Relaxed structures: Ga2AsBi

In Ga2AsBi, a fraction x of the Bi atoms was replaced by P. Every composition used one cell of 8 atoms with 2 of these sites, and the atoms and the lattice relaxed.

Ga2AsBi (I-42d), relaxed in LDA (GPAW):
{"group": "I-42d", "cell": {"a": 5.947, "c": 11.793}, "sites": [["As", "4b", 0, 0, 0.5], ["Bi", "4a", 0, 0, 0], ["Ga", "8d", 0.2171, 0.75, 0.625]]}

Ga2AsBi (I-42d), relaxed in SOGGA (VASP):
{"group": "I-42d", "cell": {"a": 5.978, "c": 11.836}, "sites": [["As", "4b", 0, 0, 0.5], ["Bi", "4a", 0, 0, 0], ["Ga", "8d", 0.2145, 0.75, 0.625]]}

Ga4As2BiP (I-4), relaxed in PBEsol (our DFT code):
{"group": "I-4", "cell": {"a": 5.765, "c": 11.521}, "sites": [["As", "2b", 0, 0, 0.5], ["As", "2d", 0, 0.5, 0.75], ["Bi", "2a", 0, 0, 0], ["Ga", "8g", 0.2265, 0.2404, 0.3667], ["P", "2c", 0, 0.5, 0.25]]}

Ga4As2BiP (I-4), relaxed in LDA (GPAW):
{"group": "I-4", "cell": {"a": 5.731, "c": 11.45}, "sites": [["As", "2b", 0, 0, 0.5], ["As", "2d", 0, 0.5, 0.75], ["Bi", "2a", 0, 0, 0], ["Ga", "8g", 0.2283, 0.2408, 0.3673], ["P", "2c", 0, 0.5, 0.25]]}

Ga4As2BiP (I-4), relaxed in SOGGA (VASP):
{"group": "I-4", "cell": {"a": 5.741, "c": 11.47}, "sites": [["As", "2b", 0, 0, 0.5], ["As", "2d", 0, 0.5, 0.75], ["Bi", "2a", 0, 0, 0], ["Ga", "8g", 0.2262, 0.2406, 0.3665], ["P", "2c", 0, 0.5, 0.25]]}

Ga4As2BiP (I-4), relaxed in HSE06 (our DFT code):
{"group": "I-4", "cell": {"a": 5.788, "c": 11.562}, "sites": [["As", "2b", 0, 0, 0.5], ["As", "2d", 0, 0.5, 0.75], ["Bi", "2a", 0, 0, 0], ["Ga", "8g", 0.2275, 0.2408, 0.367], ["P", "2c", 0, 0.5, 0.25]]}

Ga2AsP (I-42d), relaxed in SOGGA (VASP):
{"group": "I-42d", "cell": {"a": 5.527, "c": 11.044}, "sites": [["As", "4b", 0, 0, 0.5], ["Ga", "8d", 0.2369, 0.75, 0.125], ["P", "4a", 0, 0, 0]]}

Ga2AsP (I-42d), relaxed in HSE06 (our DFT code):
{"group": "I-42d", "cell": {"a": 5.573, "c": 11.136}, "sites": [["As", "4b", 0, 0, 0.5], ["Ga", "8d", 0.2379, 0.75, 0.125], ["P", "4a", 0, 0, 0]]}
